Relaxed structures: Ir3Te8

In Ir3Te8, one Te atom in 32 (4-fold site) was replaced by Se or I. All runs used one cell of 44 atoms, in which the atoms and the lattice relaxed.

Ir3Te8 (R-3), relaxed in r2SCAN:
{"group": "R-3", "cell": {"a": 9.255, "c": 11.106}, "sites": [["Ir", "9d", 0, 0.5, 0.5], ["Te", "6c", 0, 0, 0.1316], ["Te", "18f", 0.0013, 0.7481, 0.6229]]}

Ir3Te8 (R-3), relaxed in PBEsol:
{"group": "R-3", "cell": {"a": 9.132, "c": 10.945}, "sites": [["Ir", "9d", 0, 0.5, 0.5], ["Te", "6c", 0, 0, 0.1325], ["Te", "18f", 0.0037, 0.7531, 0.6195]]}

Se substituting for Te (4-fold site) in Ir3Te8 (R-3), 1 in 32, relaxed in r2SCAN:
{"group": "R3", "cell": {"a": 18.435, "c": 11.113}, "sites": [["Ir", "9b", 0.0002, 0.7501, 0.5001], ["Ir", "9b", 0.0829, 0.166, 0.1672], ["Ir", "9b", 0.0834, 0.4166, 0.167], ["Ir", "9b", 0.1653, 0.083, 0.8334], ["Se", "3a", 0, 0, 0.866], ["Te", "3a", 0, 0, 0.1249], ["Te", "9b", 0, 0.5, 0.8693], ["Te", "9b", 0.0009, 0.8748, 0.3772], ["Te", "9b", 0.0407, 0.3335, 0.7101], ["Te", "9b", 0.0407, 0.8334, 0.7106], ["Te", "9b", 0.0409, 0.7071, 0.9567], ["Te", "9b", 0.0412, 0.2057, 0.9557], ["Te", "9b", 0.1257, 0.0007, 0.6239], ["Te", "9b", 0.1664, 0.4591, 0.9569], ["Te", "9b", 0.1673, 0.3345, 0.465], ["Te", "9b", 0.1679, 0.7075, 0.7101]]}

Se substituting for Te (4-fold site) in Ir3Te8 (R-3), 1 in 32, relaxed in PBEsol:
{"group": "R3", "cell": {"a": 18.189, "c": 10.954}, "sites": [["Ir", "9b", 0.0002, 0.75, 0.4999], ["Ir", "9b", 0.083, 0.166, 0.1666], ["Ir", "9b", 0.0834, 0.4166, 0.167], ["Ir", "9b", 0.1636, 0.082, 0.8338], ["Se", "3a", 0, 0, 0.868], ["Te", "3a", 0, 0, 0.125], ["Te", "9b", 0.0001, 0.5001, 0.8687], ["Te", "9b", 0.0012, 0.3767, 0.3802], ["Te", "9b", 0.0019, 0.8771, 0.3803], ["Te", "9b", 0.042, 0.8322, 0.7138], ["Te", "9b", 0.0435, 0.7085, 0.9532], ["Te", "9b", 0.044, 0.2074, 0.9523], ["Te", "9b", 0.1242, 0.0015, 0.6203], ["Te", "9b", 0.165, 0.4565, 0.9534], ["Te", "9b", 0.1675, 0.3351, 0.4665], ["Te", "9b", 0.1691, 0.7102, 0.7131]]}

I substituting for Te (4-fold site) in Ir3Te8 (R-3), 1 in 32, relaxed in r2SCAN:
{"group": "R3", "cell": {"a": 18.541, "c": 11.156}, "sites": [["I", "3a", 0, 0, 0.8532], ["Ir", "9b", 0.0838, 0.4169, 0.1658], ["Ir", "9b", 0.084, 0.6672, 0.1666], ["Ir", "9b", 0.0844, 0.1702, 0.1656], ["Ir", "9b", 0.1726, 0.0867, 0.8331], ["Te", "3a", 0, 0, 0.1606], ["Te", "9b", 0.0003, 0.6268, 0.6247], ["Te", "9b", 0.0017, 0.501, 0.1298], ["Te", "9b", 0.0021, 0.8747, 0.3761], ["Te", "9b", 0.0395, 0.206, 0.9563], ["Te", "9b", 0.0398, 0.3335, 0.7084], ["Te", "9b", 0.0402, 0.8332, 0.7088], ["Te", "9b", 0.1283, 0.0019, 0.6237], ["Te", "9b", 0.167, 0.3339, 0.2027], ["Te", "9b", 0.167, 0.46, 0.957], ["Te", "9b", 0.1672, 0.7063, 0.7101]]}

I substituting for Te (4-fold site) in Ir3Te8 (R-3), 1 in 32, relaxed in PBEsol:
{"group": "R3", "cell": {"a": 18.305, "c": 10.98}, "sites": [["I", "3a", 0, 0, 0.8548], ["Ir", "9b", 0.0839, 0.417, 0.166], ["Ir", "9b", 0.0842, 0.6674, 0.1665], ["Ir", "9b", 0.0842, 0.1697, 0.1648], ["Ir", "9b", 0.1718, 0.0862, 0.8339], ["Te", "3a", 0, 0, 0.1579], ["Te", "9b", 0.001, 0.3753, 0.3785], ["Te", "9b", 0.0019, 0.5011, 0.1313], ["Te", "9b", 0.0035, 0.8776, 0.3791], ["Te", "9b", 0.0415, 0.8323, 0.7122], ["Te", "9b", 0.042, 0.7079, 0.9545], ["Te", "9b", 0.0422, 0.2077, 0.9525], ["Te", "9b", 0.1269, 0.0034, 0.6208], ["Te", "9b", 0.1661, 0.4578, 0.9536], ["Te", "9b", 0.1669, 0.334, 0.2017], ["Te", "9b", 0.1683, 0.709, 0.7138]]}
